Relaxed structures: Y2TaNbO8

A uniaxial stress strained Y2TaNbO8 along [001]. Positive strain is tensile. Indices refer to the conventional cell of the ordered crystal (C222). On the tetragonal axes of the simpler crystal in which Ta and Nb aren't told apart, [001] is of the type <110>. The atoms and the rest of the lattice relaxed, so that the only stress is the imposed one.

Y2TaNbO8 (C222), -1.2% uniaxial strain along [001], relaxed in PBE (VASP):
{"group": "C222", "cell": {"a": 5.725, "b": 11.147, "c": 5.617}, "sites": [["Nb", "2b", 0, 0.5, 0], ["O", "4g", 0, 0.3229, 0], ["O", "4h", 0, 0.178, 0.5], ["O", "8l", 0.2499, 0.0254, 0.75], ["Ta", "2d", 0, 0, 0.5], ["Y", "4k", 0.25, 0.25, 0.7502]]}

Y2TaNbO8 (C222), +1.2% uniaxial strain along [001], relaxed in PBE (VASP):
{"group": "C222", "cell": {"a": 5.647, "b": 11.076, "c": 5.753}, "sites": [["Nb", "2b", 0, 0.5, 0], ["O", "4g", 0, 0.3221, 0], ["O", "4h", 0, 0.1788, 0.5], ["O", "8l", 0.2499, 0.025, 0.7499], ["Ta", "2d", 0, 0, 0.5], ["Y", "4k", 0.25, 0.25, 0.7501]]}

Y2TaNbO8 (C222), +2.4% uniaxial strain along [001], relaxed in PBE (VASP):
{"group": "C222", "cell": {"a": 5.609, "b": 11.04, "c": 5.822}, "sites": [["Nb", "2b", 0, 0.5, 0], ["O", "4g", 0, 0.3217, 0], ["O", "4h", 0, 0.1793, 0.5], ["O", "8l", 0.2499, 0.0249, 0.7498], ["Ta", "2d", 0, 0, 0.5], ["Y", "4k", 0.25, 0.25, 0.7501]]}

Y2TaNbO8 (C222), +2.4% uniaxial strain along [001], other dimensions held, relaxed in PBE (VASP):
{"group": "C222", "cell": {"a": 5.686, "b": 11.111, "c": 5.822}, "sites": [["Nb", "2d", 0, 0, 0.5], ["O", "4g", 0, 0.3214, 0], ["O", "4h", 0, 0.1776, 0.5], ["O", "8l", 0.2498, 0.4751, 0.7503], ["Ta", "2b", 0, 0.5, 0], ["Y", "4k", 0.25, 0.25, 0.75]]}
